Crystal record: CuGaCl2Br2 (Cm)

The starting structure is that of CdCl2 (R-3m), with half of the Cl replaced by Br and Cd replaced by equal parts of Cu and Ga in one ordered arrangement.

Method
The geometry is from PBE+D3(BJ) (VASP, 500 eV cutoff) under symmetry constraints. Single-point runs followed with the hybrid PBEsol0 (VASP). Values from the machine-learned potential PET-MAD-S 1.6+D3(BJ) follow a separate relaxation.

Computing times, on virtual CPUs of a shared server
Method | k-points | One run
PBE+D3(BJ) (VASP) | 7×7×4 | not given
r2SCAN (GPAW) | 7×7×4 | 4.7 min on 4 CPUs
PBEsol0 (VASP) | 4×4×2 | not given
PET-MAD-S 1.6+D3(BJ) | n/a | under 1 s on 1 CPU
One run is the wall time to compute the 6-atom cell from scratch, at fixed geometry with those k-points, plus any analysis of its bands, orbitals and charges, which differs between methods.

A machine-learned potential finds that this structure, once disturbed, distorts and gains at least 25 meV per atom. The formation energy's elemental references include the Br2 molecule.

Structure
data_CuGaCl2Br2
_symmetry_space_group_name_H-M 'Cm'
_symmetry_Int_Tables_number 8
_cell_length_a 12.133
_cell_length_b 3.661
_cell_length_c 6.342
_cell_angle_alpha 90
_cell_angle_beta 101.29
_cell_angle_gamma 90
loop_
_atom_site_label
_atom_site_fract_x
_atom_site_fract_y
_atom_site_fract_z
Cl1 0.3906 0 0.1562
Cl2 0.8862 0 0.609
Cu1 0.9663 0 0.9786
Ga1 0.5092 0 0.5026
Br1 0.1312 0 0.3831
Br2 0.6164 0 0.8705

Properties
Property | PBE+D3(BJ) | PBEsol0 | PET-MAD-S 1.6+D3(BJ)
Band gap (eV) | 0.64 | 2.75 | n/a
Formation energy (eV/atom) | −0.795 | n/a | −0.926
Volume per atom (Å³) | 23.02 | n/a | 22.56
Harmonic-mean electron mass (m_e) | 0.466 | n/a | n/a

In PBE+D3(BJ) the gap is nearly direct; the valence edge is mainly Cu d.

Stability
At 0 K, local-orbital LDA in the program CP2K finds no imaginary vibration at the zone centre, though PET-MAD-S 1.6+D3(BJ) finds it unstable against strain.